Relaxed structures: Cs6OTe2

In Cs6OTe2, a fraction x of the Te atoms was replaced by S. Every composition used one cell of 9 atoms with 2 of these sites, and the atoms and the lattice relaxed.

Cs6OTe2 (P-3m1), relaxed in PBEsol+D3(BJ) (GPAW):
{"group": "P-3m1", "cell": {"a": 7.904, "c": 6.315}, "sites": [["Cs", "6i", 0.1721, 0.3441, 0.2365], ["O", "1a", 0, 0, 0], ["Te", "2d", "1/3", "2/3", 0.7548]]}

Cs6OTe2 (P-3m1), relaxed in optPBE-vdW (VASP):
{"group": "P-3m1", "cell": {"a": 8.282, "c": 6.601}, "sites": [["Cs", "6i", 0.171, 0.3421, 0.233], ["O", "1a", 0, 0, 0], ["Te", "2d", "1/3", "2/3", 0.7538]]}

Cs6OTe2 (P-3m1), relaxed in r2SCAN+D4 (our DFT code):
{"group": "P-3m1", "cell": {"a": 8.191, "c": 6.572}, "sites": [["Cs", "6i", 0.1708, 0.3415, 0.2305], ["O", "1a", 0, 0, 0], ["Te", "2d", "1/3", "2/3", 0.7508]]}

Cs6OTeS (P3m1), unstable to distortion according to a learned potential, relaxed in PBEsol (our DFT code):
{"group": "P3m1", "cell": {"a": 7.946, "c": 6.274}, "sites": [["Cs", "3d", 0.1759, 0.3518, 0.2271], ["Cs", "3d", 0.3427, 0.1713, 0.7623], ["O", "1a", 0, 0, 0.999], ["S", "1b", "1/3", "2/3", 0.7876], ["Te", "1c", "2/3", "1/3", 0.2454]]}

Cs6OTeS (P3m1), unstable to distortion according to a learned potential, relaxed in PBEsol+D3(BJ) (GPAW):
{"group": "P3m1", "cell": {"a": 7.797, "c": 6.087}, "sites": [["Cs", "3d", 0.1775, 0.355, 0.2358], ["Cs", "3d", 0.3421, 0.1711, 0.7565], ["O", "1a", 0, 0, 0.0072], ["S", "1b", "1/3", "2/3", 0.7745], ["Te", "1c", "2/3", "1/3", 0.2412]]}

Cs6OTeS (P3m1), unstable to distortion according to a learned potential, relaxed in optPBE-vdW (VASP):
{"group": "P3m1", "cell": {"a": 8.158, "c": 6.358}, "sites": [["Cs", "3d", 0.1763, 0.3526, 0.2316], ["Cs", "3d", 0.3412, 0.1706, 0.7598], ["O", "1a", 0, 0, 0.004], ["S", "1b", "1/3", "2/3", 0.7781], ["Te", "1c", "2/3", "1/3", 0.2436]]}

Cs6OTeS (P3m1), unstable to distortion according to a learned potential, relaxed in r2SCAN+D4 (our DFT code):
{"group": "P3m1", "cell": {"a": 8.062, "c": 6.322}, "sites": [["Cs", "3d", 0.1761, 0.3523, 0.2296], ["Cs", "3d", 0.3404, 0.1702, 0.7615], ["O", "1a", 0, 0, 0.0039], ["S", "1b", "1/3", "2/3", 0.7767], ["Te", "1c", "2/3", "1/3", 0.2461]]}

Cs6OS2 (P-3m1), unstable to distortion according to a learned potential, relaxed in PBEsol+D3(BJ) (GPAW):
{"group": "P-3m1", "cell": {"a": 7.701, "c": 5.778}, "sites": [["Cs", "6i", 0.1776, 0.3552, 0.243], ["O", "1a", 0, 0, 0], ["S", "2d", "1/3", "2/3", 0.7695]]}

Cs6OS2 (P-3m1), unstable to distortion according to a learned potential, relaxed in optPBE-vdW (VASP):
{"group": "P-3m1", "cell": {"a": 8.051, "c": 6.01}, "sites": [["Cs", "6i", 0.1769, 0.3539, 0.2403], ["O", "1a", 0, 0, 0], ["S", "2d", "1/3", "2/3", 0.7693]]}

Cs6OS2 (P-3m1), unstable to distortion according to a learned potential, relaxed in r2SCAN+D4 (our DFT code):
{"group": "P-3m1", "cell": {"a": 7.948, "c": 5.966}, "sites": [["Cs", "6i", 0.1767, 0.3534, 0.2391], ["O", "1a", 0, 0, 0], ["S", "2d", "1/3", "2/3", 0.7669]]}
